Crystal record: Nb2VRu5B2 (P4/mbm)

The starting structure is that of Nb3Ru5B2 (P4/mbm), with the Nb on one of its sites replaced by V.

Method
VASP relaxed the atoms and the lattice in PBE, with PBE PAW potentials (B, V_pv, Nb_pv, Ru_pv), a 520 eV cutoff, Gaussian smearing of 0.1 eV and 3×3×9 k-points along the computed cell's own vectors. The spins are collinear and spin–orbit coupling is left out, so no moment has an orbital part. An atom's moment is the part within a sphere round it, so the atoms' moments needn't add up to the cell's.

Computing times, on virtual CPUs of a shared server
Method | k-points | Work | Runs | Total CPU time
PBE (VASP) | 3×3×9 | 1 cell of 20 atoms, relaxed | 3 | 74 min
A total includes any relaxation, mostly from another method's geometry, and further runs for band edges, spin states, other properties or references, whose cells and meshes can differ.

The PBE formation energy is against the pure elements, each relaxed by the same method, and has no fitted corrections. In a test on known compounds, such values lay typically 0.05 eV per atom from measured enthalpies, and over 0.18 in one case of ten. It doesn't show whether the crystal is stable against other compounds.

Structure
The crystal is tetragonal, P4/mbm (No. 127), with a = 9.342 Å, c = 2.969 Å. These and the sites are of the conventional cell, and the computed one has 20 atoms.

Element | Site | Position | Spin moment in PBE (μB)
B | 4g | 0.3767, 0.1233, 0 | 0.00
V | 2a | 0, 0, 0 | 0.00
Nb | 4g | 0.1769, 0.3231, 0 | 0.00
Ru | 8j | 0.2139, 0.0693, 1/2 | 0.00
Ru | 2c | 0, 1/2, 1/2 | 0.00

Results
Property | Method and value
Net spin moment of the 20-atom cell | PBE gives 0.00 μB
Formation energy | PBE gives −0.474 eV/atom
Volume | PBE gives 12.95 Å³ per atom

In PBE the state given has no atom with a moment of 0.1 μB or more, and no gap or one of under 0.1 eV. Its spins started with sizes of 2.5 μB on V. The crystal was first relaxed from a start with parallel spins, and one other pattern of signs was then tried at that geometry. That ended with much the same moments as the first. An order that wasn't tried may lie lower. The relaxation kept the symmetry of the atoms and their starting spins. Any distortions of under 0.02 Å were then averaged out.